Relaxed structures: ScRu

In ScRu, a fraction x of the Ru atoms was replaced by Cu. Every composition used one cell of 6 atoms with 3 of these sites, and the atoms and the lattice relaxed.

ScCu (R-3m), relaxed in PBE (VASP):
{"group": "R-3m", "cell": {"a": 4.612, "c": 5.653}, "sites": [["Cu", "3a", 0, 0, 0], ["Sc", "3b", 0, 0, 0.5]]}
